Relaxed structures: GeSi3

In GeSi3, every Ge atom was replaced by C or Sn. Each began in the structure of GeSi3, and the atoms and the lattice relaxed within its symmetry.

GeSi3 (P2/m), relaxed in PBEsol (VASP):
{"group": "P2/m", "cell": {"a": 6.718, "b": 3.881, "c": 6.72, "beta": 109.47}, "sites": [["Ge", "2m", 0.3081, 0, 0.9359], ["Si", "2m", 0.186, 0, 0.5584], ["Si", "2n", 0.1849, 0.5, 0.0652], ["Si", "2n", 0.3123, 0.5, 0.4376]]}

CSi3 (P2/m), unstable to distortion according to a learned potential, relaxed in PBEsol (VASP):
{"group": "P2/m", "cell": {"a": 5.602, "b": 3.009, "c": 6.419, "beta": 91.16}, "sites": [["C", "2m", 0.3645, 0, 0.9887], ["Si", "2m", 0.1593, 0, 0.2251], ["Si", "2n", 0.2048, 0.5, 0.8579], ["Si", "2n", 0.2931, 0.5, 0.4972]]}

CSi3 (P2/m), unstable to distortion according to a learned potential, relaxed in LDA (GPAW):
{"group": "P2/m", "cell": {"a": 5.573, "b": 2.997, "c": 6.391, "beta": 91.22}, "sites": [["C", "2m", 0.3647, 0, 0.9888], ["Si", "2m", 0.1601, 0, 0.2257], ["Si", "2n", 0.205, 0.5, 0.8575], ["Si", "2n", 0.2934, 0.5, 0.4973]]}

SnSi3 (P2/m), relaxed in LDA (GPAW):
{"group": "P2/m", "cell": {"a": 6.935, "b": 4.006, "c": 6.97, "beta": 109.7}, "sites": [["Si", "2m", 0.1811, 0, 0.5458], ["Si", "2n", 0.1764, 0.5, 0.0763], ["Si", "2n", 0.3105, 0.5, 0.438], ["Sn", "2m", 0.2954, 0, 0.9313]]}

SnSi3 (P2/m), held on the lattice of GeSi3, relaxed in LDA (GPAW):
{"group": "P2/m", "cell": {"a": 6.678, "b": 3.863, "c": 6.682, "beta": 109.42}, "sites": [["Si", "2m", 0.1811, 0, 0.5434], ["Si", "2n", 0.1766, 0.5, 0.0804], ["Si", "2n", 0.3131, 0.5, 0.4419], ["Sn", "2m", 0.2944, 0, 0.9306]]}
